Tetragonal In2Ga3Sb5 from first principles

The starting structure is that of GaSb (F-43m), with 2/5 of the Ga replaced by In in one ordered arrangement.

Method
We optimised the atoms and lattice with plane-wave PBEsol in Quantum ESPRESSO, keeping the symmetry. We then ran the hybrid HSEsol (VASP) on the result. For comparison we relaxed it with the machine-learned potential PET-OMat-S+D3(BJ).

Computing times, on virtual CPUs of a shared server
Method | k-points | One run
PBEsol (Quantum ESPRESSO) | 6×6×6 | 14 min on 8 CPUs
HSEsol (VASP) | 3×3×3 | not given
PET-OMat-S+D3(BJ) | n/a | under 1 s on 1 CPU
One run is the wall time to compute the 10-atom cell from scratch, at fixed geometry with those k-points, plus any analysis of its bands, orbitals and charges, which differs between methods.

Properties
Method | Band gap (eV) | Formation energy (eV/atom) | Volume per atom (Å³) | Bulk modulus (GPa)
PBEsol | 0.00 | −0.088 | 30.80 | n/a
HSEsol | 0.53 | n/a | n/a | n/a
PET-OMat-S+D3(BJ) | n/a | −0.052 | 31.20 | 46

It has no band gap in PBEsol. mBJ in the program VASP has no result, as it failed a test of convergence.

Stability
At 0 K, PET-OMat-S+D3(BJ) finds no imaginary vibration in a supercell of 40 atoms.

Structure
The crystal is tetragonal (I-4m2). Its primitive cell in JSON:
{"lattice_angstrom": [[0.0, -4.4342, 0.0], [-4.4342, 0.0, 0.0], [2.2171, -2.2171, -15.6673]], "species": ["Ga", "Ga", "Ga", "In", "In", "Sb", "Sb", "Sb", "Sb", "Sb"], "fractional": [[0.9052, 0.0948, 0.1896], [0.0948, 0.9052, 0.8104], [0.5, 0.5, 0.0], [0.3039, 0.6961, 0.3922], [0.6961, 0.3039, 0.6078], [0.3581, 0.1419, 0.2838], [0.75, 0.75, 0.5], [0.1419, 0.3581, 0.7162], [0.5474, 0.9526, 0.9052], [0.9526, 0.5474, 0.0948]]}